Relaxed structures: Mg3ZnSe4

In Mg3ZnSe4, every Se atom was replaced by S or Te. Each began in the structure of Mg3ZnSe4, and the atoms and the lattice relaxed within its symmetry.

Mg3ZnSe4 (Pm-3m), relaxed in PBE (VASP):
{"group": "Pm-3m", "cell": {"a": 5.474}, "sites": [["Mg", "3c", 0, 0.5, 0.5], ["Se", "1b", 0.5, 0.5, 0.5], ["Se", "3d", 0, 0, 0.5], ["Zn", "1a", 0, 0, 0]]}

Mg3ZnSe4 (Pm-3m), relaxed in LDA (GPAW):
{"group": "Pm-3m", "cell": {"a": 5.349}, "sites": [["Mg", "3c", 0, 0.5, 0.5], ["Se", "1b", 0.5, 0.5, 0.5], ["Se", "3d", 0, 0, 0.5], ["Zn", "1a", 0, 0, 0]]}

Mg3ZnSe4 (Pm-3m), relaxed in r2SCAN (GPAW):
{"group": "Pm-3m", "cell": {"a": 5.437}, "sites": [["Mg", "3c", 0, 0.5, 0.5], ["Se", "1b", 0.5, 0.5, 0.5], ["Se", "3d", 0, 0, 0.5], ["Zn", "1a", 0, 0, 0]]}

Mg3ZnSe4 (Pm-3m), relaxed in PBEsol (SIESTA):
{"group": "Pm-3m", "cell": {"a": 5.426}, "sites": [["Mg", "3c", 0, 0.5, 0.5], ["Se", "1b", 0.5, 0.5, 0.5], ["Se", "3d", 0, 0, 0.5], ["Zn", "1a", 0, 0, 0]]}

Mg3ZnS4 (Pm-3m), relaxed in PBE (VASP):
{"group": "Pm-3m", "cell": {"a": 5.195}, "sites": [["Mg", "3c", 0, 0.5, 0.5], ["S", "1b", 0.5, 0.5, 0.5], ["S", "3d", 0, 0, 0.5], ["Zn", "1a", 0, 0, 0]]}

Mg3ZnS4 (Pm-3m), relaxed in LDA (GPAW):
{"group": "Pm-3m", "cell": {"a": 5.088}, "sites": [["Mg", "3c", 0, 0.5, 0.5], ["S", "1b", 0.5, 0.5, 0.5], ["S", "3d", 0, 0, 0.5], ["Zn", "1a", 0, 0, 0]]}

Mg3ZnS4 (Pm-3m), relaxed in r2SCAN (GPAW):
{"group": "Pm-3m", "cell": {"a": 5.17}, "sites": [["Mg", "3c", 0, 0.5, 0.5], ["S", "1b", 0.5, 0.5, 0.5], ["S", "3d", 0, 0, 0.5], ["Zn", "1a", 0, 0, 0]]}

Mg3ZnTe4 (Pm-3m), unstable to distortion according to a learned potential, relaxed in PBE (VASP):
{"group": "Pm-3m", "cell": {"a": 5.93}, "sites": [["Mg", "3c", 0, 0.5, 0.5], ["Te", "1b", 0.5, 0.5, 0.5], ["Te", "3d", 0, 0, 0.5], ["Zn", "1a", 0, 0, 0]]}

Mg3ZnTe4 (Pm-3m), unstable to distortion according to a learned potential, relaxed in LDA (GPAW):
{"group": "Pm-3m", "cell": {"a": 5.784}, "sites": [["Mg", "3c", 0, 0.5, 0.5], ["Te", "1b", 0.5, 0.5, 0.5], ["Te", "3d", 0, 0, 0.5], ["Zn", "1a", 0, 0, 0]]}

Mg3ZnTe4 (Pm-3m), unstable to distortion according to a learned potential, relaxed in PBEsol (SIESTA):
{"group": "Pm-3m", "cell": {"a": 5.863}, "sites": [["Mg", "3c", 0, 0.5, 0.5], ["Te", "1b", 0.5, 0.5, 0.5], ["Te", "3d", 0, 0, 0.5], ["Zn", "1a", 0, 0, 0]]}

Mg3ZnS4 (Pm-3m), held on the lattice of Mg3ZnSe4, relaxed in PBE (VASP):
{"group": "Pm-3m", "cell": {"a": 5.474}, "sites": [["Mg", "3c", 0, 0.5, 0.5], ["S", "1b", 0.5, 0.5, 0.5], ["S", "3d", 0, 0, 0.5], ["Zn", "1a", 0, 0, 0]]}

Mg3ZnS4 (Pm-3m), held on the lattice of Mg3ZnSe4, relaxed in LDA (GPAW):
{"group": "Pm-3m", "cell": {"a": 5.349}, "sites": [["Mg", "3c", 0, 0.5, 0.5], ["S", "1b", 0.5, 0.5, 0.5], ["S", "3d", 0, 0, 0.5], ["Zn", "1a", 0, 0, 0]]}
